Relaxed structures: SrPd3Au2

One point defect at a time was put into SrPd3Au2: Sr vacancy; Sr-on-Au antisite; Sr interstitial. The perfect cell has 36 atoms. Its lattice was held, and the atoms relaxed.

A neutral Sr vacancy in SrPd3Au2 (P6/mmm), 36-atom cell, relaxed in r2SCAN:
{"group": "P6/mmm", "cell": {"a": 9.556, "c": 8.951}, "sites": [["Au", "6j", 0, 0.3095, 0], ["Au", "6k", 0, 0.3423, 0.5], ["Pd", "6i", 0, 0.5, 0.2376], ["Pd", "12o", 0.1679, 0.3358, 0.2553], ["Sr", "1b", 0, 0, 0.5], ["Sr", "2c", "1/3", "2/3", 0], ["Sr", "2d", "1/3", "2/3", 0.5]]}

A neutral Sr vacancy in SrPd3Au2 (P6/mmm), 36-atom cell, relaxed in PBEsol:
{"group": "P6/mmm", "cell": {"a": 9.449, "c": 8.894}, "sites": [["Au", "6j", 0, 0.3102, 0], ["Au", "6k", 0, 0.3417, 0.5], ["Pd", "6i", 0, 0.5, 0.2383], ["Pd", "12o", 0.1677, 0.3355, 0.255], ["Sr", "1b", 0, 0, 0.5], ["Sr", "2c", "1/3", "2/3", 0], ["Sr", "2d", "1/3", "2/3", 0.5]]}

A neutral Sr-on-Au antisite in SrPd3Au2 (P6/mmm), 36-atom cell, relaxed in r2SCAN:
{"group": "P-62m", "cell": {"a": 9.556, "c": 8.951}, "sites": [["Au", "1b", 0, 0, 0.5], ["Au", "2c", "1/3", "2/3", 0], ["Au", "2d", "1/3", "2/3", 0.5], ["Au", "3f", 0, 0.6789, 0], ["Au", "3g", 0, 0.6489, 0.5], ["Pd", "6i", 0, 0.8305, 0.2615], ["Pd", "12l", 0.1678, 0.6688, 0.2473], ["Sr", "1a", 0, 0, 0], ["Sr", "3f", 0, 0.356, 0], ["Sr", "3g", 0, 0.3268, 0.5]]}

A neutral Sr-on-Au antisite in SrPd3Au2 (P6/mmm), 36-atom cell, relaxed in PBEsol:
{"group": "P-62m", "cell": {"a": 9.449, "c": 8.894}, "sites": [["Au", "1b", 0, 0, 0.5], ["Au", "2c", "1/3", "2/3", 0], ["Au", "2d", "1/3", "2/3", 0.5], ["Au", "3f", 0, 0.6769, 0], ["Au", "3g", 0, 0.6501, 0.5], ["Pd", "6i", 0, 0.8305, 0.2608], ["Pd", "12l", 0.1677, 0.6682, 0.2476], ["Sr", "1a", 0, 0, 0], ["Sr", "3f", 0, 0.3538, 0], ["Sr", "3g", 0, 0.3272, 0.5]]}

A neutral Sr interstitial in SrPd3Au2 (P6/mmm), 36-atom cell, relaxed in r2SCAN:
{"group": "P6/mmm", "cell": {"a": 9.556, "c": 8.951}, "sites": [["Au", "6j", 0, 0.3384, 0], ["Au", "6k", 0, 0.3197, 0.5], ["Pd", "6i", 0, 0.5, 0.2576], ["Pd", "12o", 0.1716, 0.3433, 0.2445], ["Sr", "1a", 0, 0, 0], ["Sr", "2c", "1/3", "2/3", 0], ["Sr", "2d", "1/3", "2/3", 0.5], ["Sr", "2e", 0, 0, 0.3407]]}

A neutral Sr interstitial in SrPd3Au2 (P6/mmm), 36-atom cell, relaxed in PBEsol:
{"group": "P6/mmm", "cell": {"a": 9.449, "c": 8.894}, "sites": [["Au", "6j", 0, 0.339, 0], ["Au", "6k", 0, 0.3192, 0.5], ["Pd", "6i", 0, 0.5, 0.2581], ["Pd", "12o", 0.1718, 0.3436, 0.2443], ["Sr", "1a", 0, 0, 0], ["Sr", "2c", "1/3", "2/3", 0], ["Sr", "2d", "1/3", "2/3", 0.5], ["Sr", "2e", 0, 0, 0.3413]]}
